Relaxed structures: TiTaIr2Co4

In TiTaIr2Co4, one Ir atom in 8 was replaced by Fe or Ru. All runs used one cell of 32 atoms, in which the atoms and the lattice relaxed.

TiTaIr2Co4 (P4mm), relaxed in r2SCAN (doubtful: the cells may be in different spin or electronic states, so their differences needn't come from the stated change):
{"group": "P4mm", "cell": {"a": 3.726, "c": 7.241}, "sites": [["Co", "1b", 0.5, 0.5, 0.0111], ["Co", "1b", 0.5, 0.5, 0.4885], ["Co", "2c", 0, 0.5, 0.2534], ["Ir", "2c", 0, 0.5, 0.7462], ["Ta", "1a", 0, 0, 0.0153], ["Ti", "1a", 0, 0, 0.4859]]}

TiTaIr2Co4 (P4mm), relaxed in PBEsol (doubtful: the cells may be in different spin or electronic states, so their differences needn't come from the stated change):
{"group": "P4mm", "cell": {"a": 3.71, "c": 7.217}, "sites": [["Co", "1b", 0.5, 0.5, 0.011], ["Co", "1b", 0.5, 0.5, 0.488], ["Co", "2c", 0, 0.5, 0.2539], ["Ir", "2c", 0, 0.5, 0.7459], ["Ta", "1a", 0, 0, 0.016], ["Ti", "1a", 0, 0, 0.4853]]}

TiTaIr2Co4 (P4mm), relaxed in HSE06 (doubtful: the cells may be in different spin or electronic states, so their differences needn't come from the stated change):
{"group": "P4mm", "cell": {"a": 3.72, "c": 7.199}, "sites": [["Co", "1a", 0, 0, 0.0095], ["Co", "1a", 0, 0, 0.4904], ["Co", "2c", 0, 0.5, 0.2532], ["Ir", "2c", 0, 0.5, 0.7463], ["Ta", "1b", 0.5, 0.5, 0.0141], ["Ti", "1b", 0.5, 0.5, 0.487]]}

Fe substituting for Ir in TiTaIr2Co4 (P4mm), 1 in 8, spin-polarized, relaxed in r2SCAN (doubtful: the cells may be in different spin or electronic states, so their differences needn't come from the stated change):
32
Lattice="0 -7.6148 0 -7.5527 0 0 3.7763 3.8074 -7.123" pbc="T T T"
Ta -3.776 -3.795 -7.039
Ta 0 -3.818 -7.049
Co -1.88 -1.904 -6.991
Co 1.88 -1.904 -6.991
Ta -3.776 -0.013 -7.039
Ta 0 0.01 -7.049
Co -1.895 1.904 -7.023
Co 1.895 1.904 -7.023
Co -1.887 -3.816 -5.306
Co 1.887 -3.816 -5.306
Co -3.776 -1.904 -5.31
Co 0 -1.904 -5.287
Co -1.887 0.009 -5.306
Co 1.887 0.009 -5.306
Co -3.776 1.904 -5.347
Co 0 1.904 -5.328
Co -1.885 -1.904 -3.692
Co 1.885 -1.904 -3.692
Co -1.897 1.904 -3.68
Co 1.897 1.904 -3.68
Ti 0 -3.858 -3.647
Ti -3.776 -3.837 -3.631
Ti -3.776 0.03 -3.631
Ti 0 0.05 -3.647
Ir -3.776 -5.711 -1.787
Ir 0 -5.711 -1.792
Ir -5.7 -3.78 -1.811
Ir -1.853 -3.78 -1.811
Ir -3.776 -1.904 -1.809
Fe 0 -1.904 -1.826
Ir -5.7 -0.028 -1.811
Ir -1.853 -0.028 -1.811

Fe substituting for Ir in TiTaIr2Co4 (P4mm), 1 in 8, spin-polarized, relaxed in PBEsol (doubtful: the cells may be in different spin or electronic states, so their differences needn't come from the stated change):
32
Lattice="0 -7.3828 0 -7.376 0 0 3.688 3.6914 -7.2314" pbc="T T T"
Co -1.848 -1.846 -7.156
Co 1.848 -1.846 -7.156
Co -1.859 1.846 -7.157
Co 1.859 1.846 -7.157
Ta -3.688 -3.708 -7.123
Ta 0 -3.69 -7.122
Ta -3.688 0.017 -7.123
Ta 0 -0.001 -7.122
Co -1.843 -3.692 -5.395
Co 1.843 -3.692 -5.395
Co -3.688 -1.846 -5.399
Co 0 -1.846 -5.398
Co -1.843 0 -5.395
Co 1.843 0 -5.395
Co -3.688 1.846 -5.39
Co 0 1.846 -5.394
Ti -3.688 -3.689 -3.717
Ti 0 -3.672 -3.717
Co -1.824 -1.846 -3.693
Co 1.824 -1.846 -3.693
Ti -3.688 -0.002 -3.717
Ti 0 -0.019 -3.717
Co -1.839 1.846 -3.698
Co 1.839 1.846 -3.698
Ir -3.688 -5.537 -1.84
Ir 0 -5.537 -1.839
Ir -5.567 -3.656 -1.838
Ir -1.809 -3.656 -1.838
Ir -3.688 -1.846 -1.838
Fe 0 -1.846 -1.831
Ir -5.567 -0.035 -1.838
Ir -1.809 -0.035 -1.838

Ru substituting for Ir in TiTaIr2Co4 (P4mm), 1 in 8, relaxed in r2SCAN (doubtful: the cells may be in different spin or electronic states, so their differences needn't come from the stated change):
32
Lattice="0 -7.4373 0 -7.4523 0 0 3.7261 3.7187 -7.2447" pbc="T T T"
Co -1.862 -1.859 -7.165
Co 1.862 -1.859 -7.165
Co -1.857 1.859 -7.156
Co 1.857 1.859 -7.156
Ta -3.726 -3.732 -7.143
Ta 0 -3.718 -7.131
Ta -3.726 0.013 -7.143
Ta 0 -0.001 -7.131
Co -1.863 -3.719 -5.409
Co 1.863 -3.719 -5.409
Co -3.726 -1.859 -5.42
Co 0 -1.859 -5.404
Co -1.863 0 -5.409
Co 1.863 0 -5.409
Co -3.726 1.859 -5.41
Co 0 1.859 -5.399
Ti -3.726 -3.718 -3.728
Ti 0 -3.705 -3.716
Co -1.871 -1.859 -3.714
Co 1.871 -1.859 -3.714
Ti -3.726 -0.001 -3.728
Ti 0 -0.014 -3.716
Co -1.864 1.859 -3.705
Co 1.864 1.859 -3.705
Ir -3.726 -5.578 -1.839
Ir 0 -5.578 -1.838
Ir -5.596 -3.711 -1.838
Ir -1.856 -3.711 -1.838
Ir -3.726 -1.859 -1.839
Ru 0 -1.859 -1.839
Ir -5.596 -0.008 -1.838
Ir -1.856 -0.008 -1.838

Ru substituting for Ir in TiTaIr2Co4 (P4mm), 1 in 8, relaxed in PBEsol (doubtful: the cells may be in different spin or electronic states, so their differences needn't come from the stated change):
32
Lattice="0 -7.4068 0 -7.42 0 0 3.71 3.7034 -7.2202" pbc="T T T"
Ta -3.71 -3.715 -7.113
Ta 0 -3.703 -7.102
Co -1.854 -1.852 -7.142
Co 1.854 -1.852 -7.142
Ta -3.71 0.012 -7.113
Ta 0 0 -7.102
Co -1.851 1.852 -7.134
Co 1.851 1.852 -7.134
Co -1.855 -3.703 -5.387
Co 1.855 -3.703 -5.387
Co -3.71 -1.852 -5.398
Co 0 -1.852 -5.384
Co -1.855 0 -5.387
Co 1.855 0 -5.387
Co -3.71 1.852 -5.388
Co 0 1.852 -5.377
Ti -3.71 -3.702 -3.719
Ti 0 -3.691 -3.708
Co -1.859 -1.852 -3.702
Co 1.859 -1.852 -3.702
Ti -3.71 -0.001 -3.719
Ti 0 -0.013 -3.708
Co -1.856 1.852 -3.695
Co 1.856 1.852 -3.695
Ir -3.71 -5.555 -1.835
Ir 0 -5.555 -1.835
Ir -5.572 -3.695 -1.835
Ir -1.848 -3.695 -1.835
Ir -3.71 -1.852 -1.835
Ru 0 -1.852 -1.835
Ir -5.572 -0.008 -1.835
Ir -1.848 -0.008 -1.835

Ru substituting for Ir in TiTaIr2Co4 (P4mm), 1 in 8, relaxed in HSE06 (doubtful: the cells may be in different spin or electronic states, so their differences needn't come from the stated change):
32
Lattice="0 -7.4262 0 -7.4448 0 0 3.7224 3.7131 -7.1953" pbc="T T T"
Ta -3.722 -3.731 -7.108
Ta 0 -3.711 -7.09
Co -1.86 -1.857 -7.125
Co 1.86 -1.857 -7.125
Ta -3.722 0.018 -7.108
Ta 0 -0.002 -7.09
Co -1.851 1.857 -7.118
Co 1.851 1.857 -7.118
Co -1.862 -3.713 -5.374
Co 1.862 -3.713 -5.374
Co -3.722 -1.857 -5.386
Co 0 -1.857 -5.368
Co -1.862 0 -5.374
Co 1.862 0 -5.374
Co -3.722 1.857 -5.377
Co 0 1.857 -5.362
Ti -3.722 -3.714 -3.697
Ti 0 -3.692 -3.678
Co -1.875 -1.857 -3.674
Co 1.875 -1.857 -3.674
Ti -3.722 0 -3.697
Ti 0 -0.021 -3.678
Co -1.863 1.857 -3.668
Co 1.863 1.857 -3.668
Ir -3.722 -5.57 -1.826
Ir 0 -5.57 -1.826
Ir -5.588 -3.706 -1.825
Ir -1.857 -3.706 -1.825
Ir -3.722 -1.857 -1.826
Ru 0 -1.857 -1.825
Ir -5.588 -0.007 -1.825
Ir -1.857 -0.007 -1.825
